Relaxed structures: Ta2NbSi6

In Ta2NbSi6, every Nb atom was replaced by Zr, Mo or Hf. Each began in the structure of Ta2NbSi6, and the atoms and the lattice relaxed within its symmetry.

Ta2NbSi6 (C222), relaxed in MS-B86bl (VASP):
{"group": "C222", "cell": {"a": 4.782, "b": 8.28, "c": 6.569}, "sites": [["Nb", "2a", 0, 0, 0], ["Si", "4g", 0, 0.3409, 0], ["Si", "8l", 0.2387, 0.4208, 0.333], ["Ta", "4k", 0.25, 0.25, 0.6657]]}

Ta2NbSi6 (C222), relaxed in TPSS (VASP):
{"group": "C222", "cell": {"a": 4.771, "b": 8.267, "c": 6.572}, "sites": [["Nb", "2a", 0, 0, 0], ["Si", "4g", 0, 0.341, 0], ["Si", "8l", 0.2387, 0.421, 0.3329], ["Ta", "4k", 0.25, 0.25, 0.6656]]}

Ta2ZrSi6 (C222), relaxed in PBEsol (our DFT code):
{"group": "C222", "cell": {"a": 4.837, "b": 8.314, "c": 6.655}, "sites": [["Si", "4g", 0, 0.3429, 0], ["Si", "8l", 0.2408, 0.4183, 0.337], ["Ta", "4k", 0.25, 0.25, 0.6668], ["Zr", "2a", 0, 0, 0]]}

Ta2ZrSi6 (C222), relaxed in LDA (GPAW):
{"group": "C222", "cell": {"a": 4.812, "b": 8.271, "c": 6.619}, "sites": [["Si", "4g", 0, 0.3427, 0], ["Si", "8l", 0.2412, 0.4182, 0.337], ["Ta", "4k", 0.25, 0.25, 0.6669], ["Zr", "2a", 0, 0, 0]]}

Ta2ZrSi6 (C222), relaxed in MS-B86bl (VASP):
{"group": "C222", "cell": {"a": 4.862, "b": 8.347, "c": 6.67}, "sites": [["Si", "4g", 0, 0.344, 0], ["Si", "8l", 0.2404, 0.4182, 0.3376], ["Ta", "4k", 0.25, 0.25, 0.6671], ["Zr", "2a", 0, 0, 0]]}

Ta2ZrSi6 (C222), relaxed in TPSS (VASP):
{"group": "C222", "cell": {"a": 4.847, "b": 8.329, "c": 6.67}, "sites": [["Si", "4g", 0, 0.3433, 0], ["Si", "8l", 0.2401, 0.4186, 0.3371], ["Ta", "4k", 0.25, 0.25, 0.6668], ["Zr", "2a", 0, 0, 0]]}

Ta2MoSi6 (C222), relaxed in MS-B86bl (VASP):
{"group": "C222", "cell": {"a": 4.704, "b": 8.235, "c": 6.536}, "sites": [["Mo", "2a", 0, 0, 0], ["Si", "4g", 0, 0.3392, 0], ["Si", "8l", 0.2414, 0.4217, 0.331], ["Ta", "4k", 0.25, 0.25, 0.6648]]}

Ta2MoSi6 (C222), relaxed in TPSS (VASP):
{"group": "C222", "cell": {"a": 4.696, "b": 8.223, "c": 6.54}, "sites": [["Mo", "2a", 0, 0, 0], ["Si", "4g", 0, 0.3394, 0], ["Si", "8l", 0.2414, 0.4219, 0.3309], ["Ta", "4k", 0.25, 0.25, 0.6647]]}

Ta2HfSi6 (C222), relaxed in LDA (GPAW):
{"group": "C222", "cell": {"a": 4.794, "b": 8.254, "c": 6.601}, "sites": [["Hf", "2a", 0, 0, 0], ["Si", "4g", 0, 0.3428, 0], ["Si", "8l", 0.2414, 0.4182, 0.3365], ["Ta", "4k", 0.25, 0.25, 0.6674]]}

Ta2HfSi6 (C222), relaxed in MS-B86bl (VASP):
{"group": "C222", "cell": {"a": 4.837, "b": 8.323, "c": 6.647}, "sites": [["Hf", "2a", 0, 0, 0], ["Si", "4g", 0, 0.344, 0], ["Si", "8l", 0.2409, 0.4183, 0.3367], ["Ta", "4k", 0.25, 0.25, 0.6676]]}

Ta2HfSi6 (C222), relaxed in TPSS (VASP):
{"group": "C222", "cell": {"a": 4.826, "b": 8.306, "c": 6.649}, "sites": [["Hf", "2a", 0, 0, 0], ["Si", "4g", 0, 0.3434, 0], ["Si", "8l", 0.2404, 0.4186, 0.3363], ["Ta", "4k", 0.25, 0.25, 0.6674]]}
